Magnetic moments of Rb2CoBi2 (Cmcm)

The starting structure is that of Cs2PdBi2 (Cmcm), with Pd replaced by Co, and Cs replaced by Rb.

Method
VASP relaxed the atoms and the lattice in PBE, with PBE PAW potentials (Co, Rb_sv, Bi), a 520 eV cutoff, Gaussian smearing of 0.1 eV and 4×4×4 k-points along the computed cell's own vectors. The spins are collinear and spin–orbit coupling is left out, so no moment has an orbital part. An atom's moment is the part within a sphere round it, so the atoms' moments needn't add up to the cell's. In a test, such moments on V to Ni lay typically 0.2 to 0.4 μB from measured ordered moments. In a test, a search of spin orders like the one below ended with antiparallel spins for three in four known antiferromagnets, and with parallel ones for seven in eight ferromagnets.

Computing times, on virtual CPUs of a shared Intel Xeon server
Method | k-points | Work | Runs | Total CPU time
PBE (VASP) | 4×4×4 | 1 cell of 10 atoms, relaxed | 8 | 6.7 h
A total includes any relaxation, mostly from another method's geometry, and further runs for band edges, spin states, other properties or references, whose cells and meshes can differ.

The PBE formation energy is against the pure elements, each relaxed by the same method, and has no fitted corrections. In a test on known compounds, such values lay typically 0.05 eV per atom from measured enthalpies, and over 0.18 in one case of ten. It doesn't show whether the crystal is stable against other compounds.

Structure
The crystal is orthorhombic (Cmcm). Its 10-atom cell in POSCAR format:
Rb2CoBi2
1.0
3.8999 -7.6577 0
3.8999 7.6577 0
0 0 6.329
Co Rb Bi
2 4 4
Direct
0 0 0.5
0 0 0
0.6053 0.3947 0.25
0.3947 0.6053 0.75
0.202 0.798 0.25
0.798 0.202 0.75
0.7068 0.8915 0.25
0.8915 0.7068 0.75
0.2932 0.1085 0.75
0.1085 0.2932 0.25

Spin moments in μB, in the same order of atoms:
PBE: 1.24 1.24 0.00 0.00 0.00 0.00 −0.02 −0.02 −0.02 −0.02

Results
Net spin moment of the 10-atom cell: PBE gives 2.39 μB
Formation energy: PBE gives −0.069 eV/atom
Volume: PBE gives 37.80 Å³ per atom

In PBE the state given has parallel spins, and no gap or one of under 0.1 eV. Its spins started with sizes of 2.5 μB on Co. The crystal was first relaxed from a start with parallel spins, and two other patterns of signs were then tried at that geometry. The first state is the one given. The nearest other had antiparallel spins that cancel, and lay within 1 meV per atom of Co of it, above or below. So small a difference leaves the true order open. The relaxation kept the symmetry of the atoms and their starting spins. Any distortions of under 0.02 Å were then averaged out.